Ba3Sn2GeF18 (R32)

Ba3Sn2GeF18 was built from SrSnF6 (P312) by replacing 33.3% of the Sn by Ge in an ordered pattern, then replacing Sr by Ba.

r2SCAN: meta-GGA DFT (VASP), gave the structure
G0W0@r2SCAN: many-body GW (VASP), at the r2SCAN geometry
PBEsol: plane-wave DFT (GPAW), relaxed for itself

Computing times, on virtual CPUs of a shared Intel Xeon server
Method | k-points | One run
r2SCAN (VASP) | 3×3×3 | not given
PBEsol (GPAW) | 3×3×3 | 5 min on 8 CPUs
r2SCAN+rVV10 (VASP) | 3×3×3 | not given
HSE06 (VASP) | 2×2×2 | not given
G0W0@r2SCAN (VASP) | 2×2×2 | not given
G0W0+BSE (VASP) | 3×3×3 | not given
One run is the wall time to compute the 24-atom cell from scratch, at fixed geometry with those k-points, plus any analysis of its bands, orbitals and charges, which differs between methods. The time of a method with +BSE in its name includes its semilocal bands and screening, but not the run whose gap it borrows.

A machine-learned potential finds that this structure, once disturbed, distorts and gains at least 6 meV per atom. The G0W0@r2SCAN gap is rough, as its basis and k-mesh aren't fully converged. Optical values are for the mean permittivity over polarisations, from direct transitions, broadened by 0.1 eV or more, and lack excitons, local fields and phonons. They have a k-mesh of their own (4×4×4), which can leave them a few per cent off. For G0W0@r2SCAN they come from the transitions of r2SCAN, all moved by the difference between the direct gaps, which can jump by a few tenths of an eV where that gap changes its k-point or its bands. The onset of absorption is not the band gap. In tests on known crystals, it was typically 23% too low in PBEsol and 8% too low in r2SCAN.

data_Ba3Sn2GeF18
_symmetry_space_group_name_H-M 'R32'
_symmetry_Int_Tables_number 155
_cell_length_a 9.531
_cell_length_b 9.531
_cell_length_c 15.808
_cell_angle_alpha 90
_cell_angle_beta 90
_cell_angle_gamma 120
loop_
_atom_site_label
_atom_site_fract_x
_atom_site_fract_y
_atom_site_fract_z
F1 0.0806 0.1769 0.0668
F2 0.1697 0.1759 0.3988
F3 0.0041 0.1648 0.2513
Ba1 0 0.6104 0.5
Ge1 0 0 0
Sn1 0 0 0.3314

Band gap (eV): r2SCAN gives 6.51, G0W0@r2SCAN gives 10.04, PBEsol gives 5.60
Formation energy (eV/atom): r2SCAN gives −3.321, PBEsol gives −3.067
Volume per atom (Å³): r2SCAN gives 17.27, PBEsol gives 17.58
Onset of strong absorption (10 per μm), in eV: r2SCAN gives 7.32, G0W0@r2SCAN gives 10.69, PBEsol gives 6.47

In r2SCAN the valence edge is mainly F p; the conduction edge is mainly Sn s and F p. Excitons were added by the Bethe-Salpeter equation (G0W0+BSE, in VASP), on PBEsol bands moved rigidly to the gap of G0W0@r2SCAN. In tests, such excitons' binding energies lay up to 35% above those of published calculations. The ions are held still. In a polar crystal their screening weakens the real binding, at times severalfold if it is well under 1 eV. The equation's k-mesh and limited bands can put its refractive index 5% off, or 10% near the absorption edge. Too narrow a borrowed gap puts the excitons too low by as much, and an index too high. In G0W0+BSE, the lowest direct exciton's binding energy is 2.69 eV, the lowest bright exciton's energy is 8.01 eV, the onset of strong absorption is 7.85 eV and the mean refractive index at 589 nm is 1.43. The binding energy counts from the smallest direct gap, and that exciton is dark or weak.

At 0 K, the machine-learned potential PET-MAD-S 1.6 finds it unstable, with imaginary vibration at the zone centre (down to 54i cm⁻¹).